Monoclinic Mn4PtNi5 from first principles

This crystal was derived from Fe4PtNi5 (C2/m) by replacing Fe by Mn.

The geometry is from PBEsol (VASP, 500 eV cutoff) under symmetry constraints. Single-point runs followed with r2SCAN (VASP) and BEEF-vdW (VASP). Values from the machine-learned potential SevenNet-0 follow a separate relaxation.

Computing times, on virtual CPUs of a shared Intel Xeon server
Method | k-points | One run
PBEsol (VASP) | 9×7×9 | not given
BEEF-vdW (VASP) | 9×7×9 | not given
r2SCAN (VASP) | 9×7×9 | not given
SevenNet-0 | n/a | under 1 s on 1 CPU
PBEsol+DMFT (w2dynamics) | 10×8×10 | 25 min on 16 CPUs
One run is the wall time to compute the 10-atom cell from scratch, at fixed geometry with those k-points, plus any analysis of its bands, orbitals and charges, which differs between methods. DMFT's k-points and times are for primitive cells, which can have fewer atoms, and one run covers its bands and all the iterations of its loop.

The formation energy's elemental references include antiferromagnetic fcc Mn. BEEF-vdW is a GGA with nonlocal correlation for dispersion forces, fitted with surface chemistry in mind. The density of states is a broadened average over interpolated bands, and can be 20% or more from the value at the Fermi level itself. The spins were started parallel, and another order may lie lower.

Property | Method and value
Formation energy (eV/atom) | PBEsol gives −0.049, SevenNet-0 gives −0.095
Spin moment per atom (μB) | PBEsol gives 1.72, r2SCAN gives 1.86, BEEF-vdW gives 1.75
Volume per atom (Å³) | PBEsol gives 11.94, SevenNet-0 gives 12.50
Bulk modulus (GPa) | SevenNet-0 gives 127
Density of states at E_F (states/eV per atom) | PBEsol gives 0.73, r2SCAN gives 0.42, BEEF-vdW gives 0.61

It has no band gap in PBEsol, and the states at the Fermi level are mainly Ni d and Mn d. Dynamical mean-field theory (PBEsol+DMFT in w2dynamics; U = 6 eV and J = 0.76 eV on Mn d; U = 8.5 eV and J = 0.93 eV on Ni d) describes the paramagnet at 600 K. Such results depend on U and J. The paramagnet is a bad metal, in which d electrons of Mn scatter too strongly to form quasiparticles, so it has no mass enhancement. It has unscreened d moments of up to 3.6 μB.

At 0 K, SevenNet-0 finds no imaginary vibration in a supercell of 80 atoms.

Monoclinic, C2/m (No. 12), with a = 13.117 Å, b = 3.753 Å, c = 5.068 Å, β = 106.9°
Mn 4i (0.2036, 0, 0.619), 4i (0.4027, 0, 0.161)
Ni 2a (0, 0, 0), 4i (0.2019, 0, 0.113), 4i (0.6060, 0, 0.325)
Pt 2c (0, 0, 1/2)